Relaxed structures: Pb4SnSe4Te

One point defect at a time was put into Pb4SnSe4Te: Sn-on-Se antisite (site 4 of 4); Te interstitial. The perfect cell has 30 atoms. Its lattice was held, and the atoms relaxed.

Pb4SnSe4Te (Cm), relaxed in PBEsol (VASP):
{"group": "Cm", "cell": {"a": 7.52, "b": 4.341, "c": 17.896, "beta": 98.05}, "sites": [["Pb", "2a", 0.0985, 0.5, 0.7961], ["Pb", "2a", 0.1998, 0, 0.599], ["Pb", "2a", 0.3008, 0.5, 0.402], ["Pb", "2a", 0.4976, 0.5, 0.9932], ["Se", "2a", 0.1007, 0, 0.3022], ["Se", "2a", 0.2985, 0, 0.8946], ["Se", "2a", 0.3992, 0.5, 0.6972], ["Se", "2a", 0.4999, 0, 0.4998], ["Sn", "2a", 0.4033, 0, 0.2109], ["Te", "2a", 0.2017, 0.5, 0.105]]}

A neutral Sn-on-Se antisite (site 4 of 4) in Pb4SnSe4Te (Cm), 30-atom cell, relaxed in PBEsol (VASP):
30
Lattice="-6.5122 -3.7598 0 0 7.5196 0 2.1707 -1.2533 -17.7198" pbc="T T T"
Pb -2.169 -1.254 -17.601
Pb -4.334 2.505 -17.592
Pb 0.005 2.501 -17.592
Se -4.348 0.004 -15.836
Se -0.013 -0.007 -15.846
Se -2.171 3.774 -15.846
Pb -4.34 -2.512 -14.112
Pb -2.165 1.255 -14.112
Pb 0.005 5.01 -14.112
Se -2.175 -1.251 -12.357
Se -4.344 2.5 -12.364
Se 0.004 2.511 -12.364
Pb -4.336 -0.003 -10.619
Pb -0.006 0.008 -10.636
Pb -2.181 3.761 -10.636
Se -4.329 -2.511 -8.874
Se -2.16 1.245 -8.874
Se -0.009 5.018 -8.897
Pb -4.355 2.482 -7.177
Pb 0.015 2.531 -7.177
Pb -2.196 -1.239 -7.115
Sn -4.339 -0.001 -5.258
Se 0.019 0.013 -5.319
Se -2.173 3.737 -5.319
Sn -0.047 5.04 -3.755
Sn -4.331 -2.555 -3.743
Sn -2.123 1.268 -3.743
Te -2.184 -1.246 -1.814
Te -4.343 2.504 -1.845
Te 0.002 2.509 -1.845

A neutral Te interstitial in Pb4SnSe4Te (Cm), 30-atom cell, relaxed in PBEsol (VASP):
31
Lattice="-6.5122 -3.7598 0 0 7.5196 0 2.1707 -1.2533 -17.7198" pbc="T T T"
Te 0.032 -0.018 -17.231
Se -4.35 -0.016 -15.893
Se -2.161 3.776 -15.893
Se -0.015 0.009 -14.716
Pb -4.124 -2.389 -13.958
Pb -2.402 1.387 -13.965
Pb 0.007 4.766 -13.958
Se -2.099 -1.204 -12.223
Se -0.007 2.42 -12.223
Se -4.416 2.549 -12.211
Pb -4.347 -0.001 -10.556
Pb -2.173 3.765 -10.556
Pb -0.002 0.001 -10.523
Se -4.319 -2.492 -8.875
Se -2.195 1.267 -8.882
Se -0.001 4.986 -8.875
Pb -2.172 -1.242 -7.215
Pb -4.35 2.512 -7.22
Pb -0.01 2.503 -7.215
Se -4.369 -0.014 -5.544
Se 0.032 -0.019 -5.529
Se -2.172 3.791 -5.544
Sn -2.18 1.258 -4.088
Sn -4.346 -2.504 -3.951
Sn -0.004 5.016 -3.951
Te -2.168 -1.113 -2.214
Te -4.227 2.44 -2.222
Te -0.12 2.434 -2.214
Pb -4.708 -0.214 -0.138
Pb -6.099 3.521 -0.088
Pb -2.169 4.184 -0.138
